Relaxed structures: InScAl3N5

A uniaxial stress strained InScAl3N5 along [0001]. Positive strain is tensile. Indices refer to the conventional cell of the ordered crystal (R3m). The atoms and the rest of the lattice relaxed, so that the only stress is the imposed one.

InScAl3N5 (R3m), relaxed in AM05 (VASP):
{"group": "R3m", "cell": {"a": 3.242, "c": 40.153}, "sites": [["Al", "3a", 0, 0, 0.2001], ["Al", "3a", 0, 0, 0.5952], ["Al", "3a", 0, 0, 0.8048], ["In", "3a", 0, 0, 0.9975], ["N", "3a", 0, 0, 0.0509], ["N", "3a", 0, 0, 0.2474], ["N", "3a", 0, 0, 0.4566], ["N", "3a", 0, 0, 0.6417], ["N", "3a", 0, 0, 0.8521], ["Sc", "3a", 0, 0, 0.4037]]}

InScAl3N5 (R3m), relaxed in r2SCAN+D3(BJ)+SOC (our DFT code):
{"group": "R3m", "cell": {"a": 3.231, "c": 40.095}, "sites": [["Al", "3a", 0, 0, 0.2001], ["Al", "3a", 0, 0, 0.5951], ["Al", "3a", 0, 0, 0.805], ["In", "3a", 0, 0, 0.9974], ["N", "3a", 0, 0, 0.0509], ["N", "3a", 0, 0, 0.2472], ["N", "3a", 0, 0, 0.4569], ["N", "3a", 0, 0, 0.6414], ["N", "3a", 0, 0, 0.8521], ["Sc", "3a", 0, 0, 0.4038]]}

InScAl3N5 (R3m), relaxed in HSE06 (our DFT code):
{"group": "R3m", "cell": {"a": 3.24, "c": 40.095}, "sites": [["Al", "3a", 0, 0, 0.195], ["Al", "3a", 0, 0, 0.4047], ["Al", "3a", 0, 0, 0.7998], ["In", "3a", 0, 0, 0.0028], ["N", "3a", 0, 0, 0.1478], ["N", "3a", 0, 0, 0.3583], ["N", "3a", 0, 0, 0.5433], ["N", "3a", 0, 0, 0.7527], ["N", "3a", 0, 0, 0.9492], ["Sc", "3a", 0, 0, 0.5964]]}

InScAl3N5 (R3m), relaxed in HSE12 (our DFT code):
{"group": "R3m", "cell": {"a": 3.235, "c": 40.021}, "sites": [["Al", "3a", 0, 0, 0.195], ["Al", "3a", 0, 0, 0.4047], ["Al", "3a", 0, 0, 0.7998], ["In", "3a", 0, 0, 0.0028], ["N", "3a", 0, 0, 0.1478], ["N", "3a", 0, 0, 0.3583], ["N", "3a", 0, 0, 0.5433], ["N", "3a", 0, 0, 0.7526], ["N", "3a", 0, 0, 0.9493], ["Sc", "3a", 0, 0, 0.5964]]}

InScAl3N5 (R3m), relaxed in LDA (CP2K):
{"group": "R3m", "cell": {"a": 3.216, "c": 39.829}, "sites": [["Al", "3a", 0, 0, 0.2], ["Al", "3a", 0, 0, 0.595], ["Al", "3a", 0, 0, 0.8048], ["In", "3a", 0, 0, 0.9976], ["N", "3a", 0, 0, 0.0512], ["N", "3a", 0, 0, 0.2472], ["N", "3a", 0, 0, 0.4567], ["N", "3a", 0, 0, 0.6415], ["N", "3a", 0, 0, 0.852], ["Sc", "3a", 0, 0, 0.4039]]}

InScAl3N5 (R3m), -2.4% uniaxial strain along [0001], relaxed in r2SCAN (our DFT code):
{"group": "R3m", "cell": {"a": 3.26, "c": 39.246}, "sites": [["Al", "3a", 0, 0, 0.1954], ["Al", "3a", 0, 0, 0.4051], ["Al", "3a", 0, 0, 0.8001], ["In", "3a", 0, 0, 0.0029], ["N", "3a", 0, 0, 0.1477], ["N", "3a", 0, 0, 0.3581], ["N", "3a", 0, 0, 0.543], ["N", "3a", 0, 0, 0.7524], ["N", "3a", 0, 0, 0.9487], ["Sc", "3a", 0, 0, 0.5966]]}

InScAl3N5 (R3m), -2.4% uniaxial strain along [0001], relaxed in PBEsol (our DFT code):
{"group": "R3m", "cell": {"a": 3.26, "c": 39.165}, "sites": [["Al", "3a", 0, 0, 0.1997], ["Al", "3a", 0, 0, 0.595], ["Al", "3a", 0, 0, 0.8043], ["In", "3a", 0, 0, 0.9973], ["N", "3a", 0, 0, 0.0515], ["N", "3a", 0, 0, 0.2477], ["N", "3a", 0, 0, 0.4567], ["N", "3a", 0, 0, 0.6421], ["N", "3a", 0, 0, 0.8523], ["Sc", "3a", 0, 0, 0.4033]]}

InScAl3N5 (R3m), -2.4% uniaxial strain along [0001], relaxed in r2SCAN+D3(BJ)+SOC (our DFT code):
{"group": "R3m", "cell": {"a": 3.249, "c": 39.133}, "sites": [["Al", "3a", 0, 0, 0.1999], ["Al", "3a", 0, 0, 0.5949], ["Al", "3a", 0, 0, 0.8046], ["In", "3a", 0, 0, 0.9971], ["N", "3a", 0, 0, 0.0513], ["N", "3a", 0, 0, 0.2475], ["N", "3a", 0, 0, 0.457], ["N", "3a", 0, 0, 0.6418], ["N", "3a", 0, 0, 0.8523], ["Sc", "3a", 0, 0, 0.4035]]}

InScAl3N5 (R3m), -2.4% uniaxial strain along [0001], relaxed in HSE06 (our DFT code):
{"group": "R3m", "cell": {"a": 3.258, "c": 39.133}, "sites": [["Al", "3a", 0, 0, 0.1954], ["Al", "3a", 0, 0, 0.405], ["Al", "3a", 0, 0, 0.8001], ["In", "3a", 0, 0, 0.003], ["N", "3a", 0, 0, 0.1476], ["N", "3a", 0, 0, 0.3579], ["N", "3a", 0, 0, 0.5432], ["N", "3a", 0, 0, 0.7524], ["N", "3a", 0, 0, 0.9488], ["Sc", "3a", 0, 0, 0.5967]]}

InScAl3N5 (R3m), -2.4% uniaxial strain along [0001], relaxed in HSE12 (our DFT code):
{"group": "R3m", "cell": {"a": 3.253, "c": 39.061}, "sites": [["Al", "3a", 0, 0, 0.1953], ["Al", "3a", 0, 0, 0.405], ["Al", "3a", 0, 0, 0.8001], ["In", "3a", 0, 0, 0.0031], ["N", "3a", 0, 0, 0.1476], ["N", "3a", 0, 0, 0.3579], ["N", "3a", 0, 0, 0.5432], ["N", "3a", 0, 0, 0.7523], ["N", "3a", 0, 0, 0.9488], ["Sc", "3a", 0, 0, 0.5968]]}

InScAl3N5 (R3m), -2.4% uniaxial strain along [0001], relaxed in LDA (CP2K):
{"group": "R3m", "cell": {"a": 3.235, "c": 38.873}, "sites": [["Al", "3a", 0, 0, 0.1997], ["Al", "3a", 0, 0, 0.5948], ["Al", "3a", 0, 0, 0.8044], ["In", "3a", 0, 0, 0.9974], ["N", "3a", 0, 0, 0.0517], ["N", "3a", 0, 0, 0.2475], ["N", "3a", 0, 0, 0.4569], ["N", "3a", 0, 0, 0.6419], ["N", "3a", 0, 0, 0.8522], ["Sc", "3a", 0, 0, 0.4035]]}

InScAl3N5 (R3m), -1.2% uniaxial strain along [0001], relaxed in r2SCAN (our DFT code):
{"group": "R3m", "cell": {"a": 3.251, "c": 39.728}, "sites": [["Al", "3a", 0, 0, 0.1951], ["Al", "3a", 0, 0, 0.4049], ["Al", "3a", 0, 0, 0.8], ["In", "3a", 0, 0, 0.0028], ["N", "3a", 0, 0, 0.1478], ["N", "3a", 0, 0, 0.3583], ["N", "3a", 0, 0, 0.5431], ["N", "3a", 0, 0, 0.7526], ["N", "3a", 0, 0, 0.9489], ["Sc", "3a", 0, 0, 0.5964]]}

InScAl3N5 (R3m), -1.2% uniaxial strain along [0001], relaxed in PBEsol (our DFT code):
{"group": "R3m", "cell": {"a": 3.25, "c": 39.646}, "sites": [["Al", "3a", 0, 0, 0.1955], ["Al", "3a", 0, 0, 0.4049], ["Al", "3a", 0, 0, 0.8001], ["In", "3a", 0, 0, 0.0025], ["N", "3a", 0, 0, 0.1478], ["N", "3a", 0, 0, 0.3581], ["N", "3a", 0, 0, 0.5434], ["N", "3a", 0, 0, 0.7525], ["N", "3a", 0, 0, 0.9487], ["Sc", "3a", 0, 0, 0.5965]]}

InScAl3N5 (R3m), -1.2% uniaxial strain along [0001], relaxed in r2SCAN+D3(BJ)+SOC (our DFT code):
{"group": "R3m", "cell": {"a": 3.24, "c": 39.614}, "sites": [["Al", "3a", 0, 0, 0.2], ["Al", "3a", 0, 0, 0.595], ["Al", "3a", 0, 0, 0.8049], ["In", "3a", 0, 0, 0.9973], ["N", "3a", 0, 0, 0.0511], ["N", "3a", 0, 0, 0.2474], ["N", "3a", 0, 0, 0.4569], ["N", "3a", 0, 0, 0.6416], ["N", "3a", 0, 0, 0.8522], ["Sc", "3a", 0, 0, 0.4037]]}

InScAl3N5 (R3m), -1.2% uniaxial strain along [0001], relaxed in HSE06 (our DFT code):
{"group": "R3m", "cell": {"a": 3.249, "c": 39.614}, "sites": [["Al", "3a", 0, 0, 0.2001], ["Al", "3a", 0, 0, 0.5951], ["Al", "3a", 0, 0, 0.8048], ["In", "3a", 0, 0, 0.9971], ["N", "3a", 0, 0, 0.051], ["N", "3a", 0, 0, 0.2475], ["N", "3a", 0, 0, 0.4567], ["N", "3a", 0, 0, 0.6419], ["N", "3a", 0, 0, 0.8523], ["Sc", "3a", 0, 0, 0.4034]]}

InScAl3N5 (R3m), -1.2% uniaxial strain along [0001], relaxed in HSE12 (our DFT code):
{"group": "R3m", "cell": {"a": 3.244, "c": 39.541}, "sites": [["Al", "3a", 0, 0, 0.1951], ["Al", "3a", 0, 0, 0.4048], ["Al", "3a", 0, 0, 0.7999], ["In", "3a", 0, 0, 0.0029], ["N", "3a", 0, 0, 0.1477], ["N", "3a", 0, 0, 0.3581], ["N", "3a", 0, 0, 0.5432], ["N", "3a", 0, 0, 0.7525], ["N", "3a", 0, 0, 0.9491], ["Sc", "3a", 0, 0, 0.5966]]}

InScAl3N5 (R3m), -1.2% uniaxial strain along [0001], relaxed in LDA (CP2K):
{"group": "R3m", "cell": {"a": 3.225, "c": 39.351}, "sites": [["Al", "3a", 0, 0, 0.1999], ["Al", "3a", 0, 0, 0.5949], ["Al", "3a", 0, 0, 0.8046], ["In", "3a", 0, 0, 0.9975], ["N", "3a", 0, 0, 0.0514], ["N", "3a", 0, 0, 0.2473], ["N", "3a", 0, 0, 0.4568], ["N", "3a", 0, 0, 0.6417], ["N", "3a", 0, 0, 0.8521], ["Sc", "3a", 0, 0, 0.4037]]}

InScAl3N5 (R3m), +1.2% uniaxial strain along [0001], relaxed in r2SCAN (our DFT code):
{"group": "R3m", "cell": {"a": 3.234, "c": 40.693}, "sites": [["Al", "3a", 0, 0, 0.2003], ["Al", "3a", 0, 0, 0.5952], ["Al", "3a", 0, 0, 0.8052], ["In", "3a", 0, 0, 0.9974], ["N", "3a", 0, 0, 0.0507], ["N", "3a", 0, 0, 0.2471], ["N", "3a", 0, 0, 0.4568], ["N", "3a", 0, 0, 0.6413], ["N", "3a", 0, 0, 0.8521], ["Sc", "3a", 0, 0, 0.4039]]}

InScAl3N5 (R3m), +1.2% uniaxial strain along [0001], relaxed in PBEsol (our DFT code):
{"group": "R3m", "cell": {"a": 3.233, "c": 40.609}, "sites": [["Al", "3a", 0, 0, 0.1951], ["Al", "3a", 0, 0, 0.4047], ["Al", "3a", 0, 0, 0.7998], ["In", "3a", 0, 0, 0.0023], ["N", "3a", 0, 0, 0.148], ["N", "3a", 0, 0, 0.3584], ["N", "3a", 0, 0, 0.5435], ["N", "3a", 0, 0, 0.7528], ["N", "3a", 0, 0, 0.9491], ["Sc", "3a", 0, 0, 0.5962]]}

InScAl3N5 (R3m), +1.2% uniaxial strain along [0001], relaxed in r2SCAN+D3(BJ)+SOC (our DFT code):
{"group": "R3m", "cell": {"a": 3.223, "c": 40.577}, "sites": [["Al", "3a", 0, 0, 0.1948], ["Al", "3a", 0, 0, 0.4048], ["Al", "3a", 0, 0, 0.7997], ["In", "3a", 0, 0, 0.0025], ["N", "3a", 0, 0, 0.1479], ["N", "3a", 0, 0, 0.3587], ["N", "3a", 0, 0, 0.5432], ["N", "3a", 0, 0, 0.7529], ["N", "3a", 0, 0, 0.9493], ["Sc", "3a", 0, 0, 0.596]]}

InScAl3N5 (R3m), +1.2% uniaxial strain along [0001], relaxed in HSE06 (our DFT code):
{"group": "R3m", "cell": {"a": 3.232, "c": 40.576}, "sites": [["Al", "3a", 0, 0, 0.1948], ["Al", "3a", 0, 0, 0.4046], ["Al", "3a", 0, 0, 0.7997], ["In", "3a", 0, 0, 0.0027], ["N", "3a", 0, 0, 0.1479], ["N", "3a", 0, 0, 0.3585], ["N", "3a", 0, 0, 0.5434], ["N", "3a", 0, 0, 0.7528], ["N", "3a", 0, 0, 0.9494], ["Sc", "3a", 0, 0, 0.5963]]}

InScAl3N5 (R3m), +1.2% uniaxial strain along [0001], relaxed in HSE12 (our DFT code):
{"group": "R3m", "cell": {"a": 3.227, "c": 40.502}, "sites": [["Al", "3a", 0, 0, 0.2003], ["Al", "3a", 0, 0, 0.5954], ["Al", "3a", 0, 0, 0.8052], ["In", "3a", 0, 0, 0.9973], ["N", "3a", 0, 0, 0.0506], ["N", "3a", 0, 0, 0.2472], ["N", "3a", 0, 0, 0.4566], ["N", "3a", 0, 0, 0.6416], ["N", "3a", 0, 0, 0.8521], ["Sc", "3a", 0, 0, 0.4037]]}

InScAl3N5 (R3m), +1.2% uniaxial strain along [0001], relaxed in LDA (CP2K):
{"group": "R3m", "cell": {"a": 3.208, "c": 40.306}, "sites": [["Al", "3a", 0, 0, 0.2001], ["Al", "3a", 0, 0, 0.5951], ["Al", "3a", 0, 0, 0.805], ["In", "3a", 0, 0, 0.9977], ["N", "3a", 0, 0, 0.051], ["N", "3a", 0, 0, 0.2471], ["N", "3a", 0, 0, 0.4566], ["N", "3a", 0, 0, 0.6413], ["N", "3a", 0, 0, 0.8519], ["Sc", "3a", 0, 0, 0.404]]}

InScAl3N5 (R3m), +2.4% uniaxial strain along [0001], relaxed in r2SCAN (our DFT code):
{"group": "R3m", "cell": {"a": 3.227, "c": 41.176}, "sites": [["Al", "3a", 0, 0, 0.2004], ["Al", "3a", 0, 0, 0.5953], ["Al", "3a", 0, 0, 0.8054], ["In", "3a", 0, 0, 0.9975], ["N", "3a", 0, 0, 0.0506], ["N", "3a", 0, 0, 0.247], ["N", "3a", 0, 0, 0.4568], ["N", "3a", 0, 0, 0.6411], ["N", "3a", 0, 0, 0.852], ["Sc", "3a", 0, 0, 0.404]]}

InScAl3N5 (R3m), +2.4% uniaxial strain along [0001], relaxed in PBEsol (our DFT code):
{"group": "R3m", "cell": {"a": 3.225, "c": 41.091}, "sites": [["Al", "3a", 0, 0, 0.2003], ["Al", "3a", 0, 0, 0.5954], ["Al", "3a", 0, 0, 0.8051], ["In", "3a", 0, 0, 0.9977], ["N", "3a", 0, 0, 0.0507], ["N", "3a", 0, 0, 0.2471], ["N", "3a", 0, 0, 0.4564], ["N", "3a", 0, 0, 0.6414], ["N", "3a", 0, 0, 0.8519], ["Sc", "3a", 0, 0, 0.404]]}

InScAl3N5 (R3m), +2.4% uniaxial strain along [0001], relaxed in AM05 (VASP):
{"group": "R3m", "cell": {"a": 3.226, "c": 41.117}, "sites": [["Al", "3a", 0, 0, 0.1948], ["Al", "3a", 0, 0, 0.4046], ["Al", "3a", 0, 0, 0.7997], ["In", "3a", 0, 0, 0.0024], ["N", "3a", 0, 0, 0.148], ["N", "3a", 0, 0, 0.3586], ["N", "3a", 0, 0, 0.5435], ["N", "3a", 0, 0, 0.7529], ["N", "3a", 0, 0, 0.9494], ["Sc", "3a", 0, 0, 0.596]]}

InScAl3N5 (R3m), +2.4% uniaxial strain along [0001], relaxed in r2SCAN+D3(BJ)+SOC (our DFT code):
{"group": "R3m", "cell": {"a": 3.215, "c": 41.058}, "sites": [["Al", "3a", 0, 0, 0.2004], ["Al", "3a", 0, 0, 0.5953], ["Al", "3a", 0, 0, 0.8054], ["In", "3a", 0, 0, 0.9975], ["N", "3a", 0, 0, 0.0505], ["N", "3a", 0, 0, 0.247], ["N", "3a", 0, 0, 0.4568], ["N", "3a", 0, 0, 0.6411], ["N", "3a", 0, 0, 0.852], ["Sc", "3a", 0, 0, 0.4041]]}

InScAl3N5 (R3m), +2.4% uniaxial strain along [0001], relaxed in HSE06 (our DFT code):
{"group": "R3m", "cell": {"a": 3.225, "c": 41.057}, "sites": [["Al", "3a", 0, 0, 0.1947], ["Al", "3a", 0, 0, 0.4046], ["Al", "3a", 0, 0, 0.7996], ["In", "3a", 0, 0, 0.0026], ["N", "3a", 0, 0, 0.148], ["N", "3a", 0, 0, 0.3586], ["N", "3a", 0, 0, 0.5434], ["N", "3a", 0, 0, 0.7529], ["N", "3a", 0, 0, 0.9495], ["Sc", "3a", 0, 0, 0.5962]]}

InScAl3N5 (R3m), +2.4% uniaxial strain along [0001], relaxed in HSE12 (our DFT code):
{"group": "R3m", "cell": {"a": 3.22, "c": 40.982}, "sites": [["Al", "3a", 0, 0, 0.2004], ["Al", "3a", 0, 0, 0.5955], ["Al", "3a", 0, 0, 0.8053], ["In", "3a", 0, 0, 0.9973], ["N", "3a", 0, 0, 0.0504], ["N", "3a", 0, 0, 0.2471], ["N", "3a", 0, 0, 0.4566], ["N", "3a", 0, 0, 0.6414], ["N", "3a", 0, 0, 0.852], ["Sc", "3a", 0, 0, 0.4038]]}

InScAl3N5 (R3m), +2.4% uniaxial strain along [0001], relaxed in LDA (CP2K):
{"group": "R3m", "cell": {"a": 3.2, "c": 40.784}, "sites": [["Al", "3a", 0, 0, 0.1949], ["Al", "3a", 0, 0, 0.4048], ["Al", "3a", 0, 0, 0.7998], ["In", "3a", 0, 0, 0.0022], ["N", "3a", 0, 0, 0.1481], ["N", "3a", 0, 0, 0.3588], ["N", "3a", 0, 0, 0.5434], ["N", "3a", 0, 0, 0.7531], ["N", "3a", 0, 0, 0.9491], ["Sc", "3a", 0, 0, 0.5958]]}

InScAl3N5 (R3m), +2.4% uniaxial strain along [0001], other dimensions held, relaxed in r2SCAN (our DFT code):
{"group": "R3m", "cell": {"a": 3.242, "c": 41.176}, "sites": [["Al", "3a", 0, 0, 0.1947], ["Al", "3a", 0, 0, 0.4047], ["Al", "3a", 0, 0, 0.7996], ["In", "3a", 0, 0, 0.0026], ["N", "3a", 0, 0, 0.148], ["N", "3a", 0, 0, 0.3588], ["N", "3a", 0, 0, 0.5432], ["N", "3a", 0, 0, 0.7529], ["N", "3a", 0, 0, 0.9494], ["Sc", "3a", 0, 0, 0.5961]]}

InScAl3N5 (R3m), +2.4% uniaxial strain along [0001], other dimensions held, relaxed in PBEsol (our DFT code):
{"group": "R3m", "cell": {"a": 3.241, "c": 41.091}, "sites": [["Al", "3a", 0, 0, 0.2003], ["Al", "3a", 0, 0, 0.5954], ["Al", "3a", 0, 0, 0.805], ["In", "3a", 0, 0, 0.9977], ["N", "3a", 0, 0, 0.0508], ["N", "3a", 0, 0, 0.2472], ["N", "3a", 0, 0, 0.4564], ["N", "3a", 0, 0, 0.6415], ["N", "3a", 0, 0, 0.8519], ["Sc", "3a", 0, 0, 0.4038]]}

InScAl3N5 (R3m), +2.4% uniaxial strain along [0001], other dimensions held, relaxed in r2SCAN+D3(BJ)+SOC (our DFT code):
{"group": "R3m", "cell": {"a": 3.231, "c": 41.058}, "sites": [["Al", "3a", 0, 0, 0.2004], ["Al", "3a", 0, 0, 0.5953], ["Al", "3a", 0, 0, 0.8053], ["In", "3a", 0, 0, 0.9974], ["N", "3a", 0, 0, 0.0506], ["N", "3a", 0, 0, 0.247], ["N", "3a", 0, 0, 0.4568], ["N", "3a", 0, 0, 0.6412], ["N", "3a", 0, 0, 0.852], ["Sc", "3a", 0, 0, 0.404]]}

InScAl3N5 (R3m), +2.4% uniaxial strain along [0001], other dimensions held, relaxed in HSE06 (our DFT code):
{"group": "R3m", "cell": {"a": 3.24, "c": 41.057}, "sites": [["Al", "3a", 0, 0, 0.2004], ["Al", "3a", 0, 0, 0.5954], ["Al", "3a", 0, 0, 0.8053], ["In", "3a", 0, 0, 0.9973], ["N", "3a", 0, 0, 0.0506], ["N", "3a", 0, 0, 0.2472], ["N", "3a", 0, 0, 0.4566], ["N", "3a", 0, 0, 0.6415], ["N", "3a", 0, 0, 0.852], ["Sc", "3a", 0, 0, 0.4037]]}

InScAl3N5 (R3m), +2.4% uniaxial strain along [0001], other dimensions held, relaxed in HSE12 (our DFT code):
{"group": "R3m", "cell": {"a": 3.235, "c": 40.982}, "sites": [["Al", "3a", 0, 0, 0.1947], ["Al", "3a", 0, 0, 0.4045], ["Al", "3a", 0, 0, 0.7996], ["In", "3a", 0, 0, 0.0027], ["N", "3a", 0, 0, 0.1479], ["N", "3a", 0, 0, 0.3585], ["N", "3a", 0, 0, 0.5434], ["N", "3a", 0, 0, 0.7528], ["N", "3a", 0, 0, 0.9495], ["Sc", "3a", 0, 0, 0.5963]]}

InScAl3N5 (R3m), +2.4% uniaxial strain along [0001], other dimensions held, relaxed in LDA (CP2K):
{"group": "R3m", "cell": {"a": 3.216, "c": 40.784}, "sites": [["Al", "3a", 0, 0, 0.1949], ["Al", "3a", 0, 0, 0.4047], ["Al", "3a", 0, 0, 0.7998], ["In", "3a", 0, 0, 0.0023], ["N", "3a", 0, 0, 0.1481], ["N", "3a", 0, 0, 0.3587], ["N", "3a", 0, 0, 0.5434], ["N", "3a", 0, 0, 0.753], ["N", "3a", 0, 0, 0.9491], ["Sc", "3a", 0, 0, 0.596]]}
